Relaxed structures: ScCu2Al3

In ScCu2Al3, every Al atom was replaced by Ga, In or Sn. Each began in the structure of ScCu2Al3, and the atoms and the lattice relaxed within its symmetry.

ScCu2Al3 (P6/mmm), relaxed in MS-B86bl (VASP):
{"group": "P6/mmm", "cell": {"a": 5.242, "c": 3.994}, "sites": [["Al", "3g", 0, 0.5, 0.5], ["Cu", "2c", "1/3", "2/3", 0], ["Sc", "1a", 0, 0, 0]]}

ScCu2Al3 (P6/mmm), relaxed in LDA (SIESTA):
{"group": "P6/mmm", "cell": {"a": 5.123, "c": 3.952}, "sites": [["Al", "3g", 0, 0.5, 0.5], ["Cu", "2c", "1/3", "2/3", 0], ["Sc", "1a", 0, 0, 0]]}

ScCu2Ga3 (P6/mmm), unstable to distortion according to a learned potential, relaxed in MS-B86bl (VASP):
{"group": "P6/mmm", "cell": {"a": 5.202, "c": 3.99}, "sites": [["Cu", "2c", "1/3", "2/3", 0], ["Ga", "3g", 0, 0.5, 0.5], ["Sc", "1a", 0, 0, 0]]}

ScCu2In3 (P6/mmm), unstable to distortion according to a learned potential, relaxed in PBEsol (our DFT code):
{"group": "P6/mmm", "cell": {"a": 5.694, "c": 4.15}, "sites": [["Cu", "2c", "1/3", "2/3", 0], ["In", "3g", 0, 0.5, 0.5], ["Sc", "1a", 0, 0, 0]]}

ScCu2In3 (P6/mmm), unstable to distortion according to a learned potential, relaxed in r2SCAN+SOC (our DFT code):
{"group": "P6/mmm", "cell": {"a": 5.724, "c": 4.177}, "sites": [["Cu", "2c", "1/3", "2/3", 0], ["In", "3g", 0, 0.5, 0.5], ["Sc", "1a", 0, 0, 0]]}

ScCu2In3 (P6/mmm), unstable to distortion according to a learned potential, relaxed in MS-B86bl (VASP):
{"group": "P6/mmm", "cell": {"a": 5.736, "c": 4.187}, "sites": [["Cu", "2c", "1/3", "2/3", 0], ["In", "3g", 0, 0.5, 0.5], ["Sc", "1a", 0, 0, 0]]}

ScCu2In3 (P6/mmm), unstable to distortion according to a learned potential, relaxed in HSE06 (our DFT code):
{"group": "P6/mmm", "cell": {"a": 5.731, "c": 4.225}, "sites": [["Cu", "2c", "1/3", "2/3", 0], ["In", "3g", 0, 0.5, 0.5], ["Sc", "1a", 0, 0, 0]]}

ScCu2Sn3 (P6/mmm), unstable to distortion according to a learned potential, relaxed in PBEsol (our DFT code):
{"group": "P6/mmm", "cell": {"a": 6.033, "c": 4.051}, "sites": [["Cu", "2c", "1/3", "2/3", 0], ["Sc", "1a", 0, 0, 0], ["Sn", "3g", 0, 0.5, 0.5]]}

ScCu2Sn3 (P6/mmm), unstable to distortion according to a learned potential, relaxed in r2SCAN+SOC (our DFT code):
{"group": "P6/mmm", "cell": {"a": 6.062, "c": 4.074}, "sites": [["Cu", "2c", "1/3", "2/3", 0], ["Sc", "1a", 0, 0, 0], ["Sn", "3g", 0, 0.5, 0.5]]}

ScCu2Sn3 (P6/mmm), unstable to distortion according to a learned potential, relaxed in MS-B86bl (VASP):
{"group": "P6/mmm", "cell": {"a": 6.058, "c": 4.074}, "sites": [["Cu", "2c", "1/3", "2/3", 0], ["Sc", "1a", 0, 0, 0], ["Sn", "3g", 0, 0.5, 0.5]]}

ScCu2Sn3 (P6/mmm), unstable to distortion according to a learned potential, relaxed in HSE06 (our DFT code):
{"group": "P6/mmm", "cell": {"a": 6.091, "c": 4.109}, "sites": [["Cu", "2c", "1/3", "2/3", 0], ["Sc", "1a", 0, 0, 0], ["Sn", "3g", 0, 0.5, 0.5]]}

ScCu2Sn3 (P6/mmm), unstable to distortion according to a learned potential, relaxed in LDA (SIESTA):
{"group": "P6/mmm", "cell": {"a": 5.977, "c": 4.04}, "sites": [["Cu", "2c", "1/3", "2/3", 0], ["Sc", "1a", 0, 0, 0], ["Sn", "3g", 0, 0.5, 0.5]]}

ScCu2Sn3 (P6/mmm), held on the lattice of ScCu2Al3, relaxed in r2SCAN (our DFT code):
{"group": "P6/mmm", "cell": {"a": 5.201, "c": 3.988}, "sites": [["Cu", "2c", "1/3", "2/3", 0], ["Sc", "1a", 0, 0, 0], ["Sn", "3g", 0, 0.5, 0.5]]}

ScCu2Sn3 (P6/mmm), held on the lattice of ScCu2Al3, relaxed in PBEsol (our DFT code):
{"group": "P6/mmm", "cell": {"a": 5.188, "c": 3.975}, "sites": [["Cu", "2c", "1/3", "2/3", 0], ["Sc", "1a", 0, 0, 0], ["Sn", "3g", 0, 0.5, 0.5]]}

ScCu2Sn3 (P6/mmm), held on the lattice of ScCu2Al3, relaxed in r2SCAN+SOC (our DFT code):
{"group": "P6/mmm", "cell": {"a": 5.201, "c": 3.988}, "sites": [["Cu", "2c", "1/3", "2/3", 0], ["Sc", "1a", 0, 0, 0], ["Sn", "3g", 0, 0.5, 0.5]]}

ScCu2Sn3 (P6/mmm), held on the lattice of ScCu2Al3, relaxed in MS-B86bl (VASP):
{"group": "P6/mmm", "cell": {"a": 5.242, "c": 3.994}, "sites": [["Cu", "2c", "1/3", "2/3", 0], ["Sc", "1a", 0, 0, 0], ["Sn", "3g", 0, 0.5, 0.5]]}

ScCu2Sn3 (P6/mmm), held on the lattice of ScCu2Al3, relaxed in HSE06 (our DFT code):
{"group": "P6/mmm", "cell": {"a": 5.227, "c": 4.008}, "sites": [["Cu", "2c", "1/3", "2/3", 0], ["Sc", "1a", 0, 0, 0], ["Sn", "3g", 0, 0.5, 0.5]]}
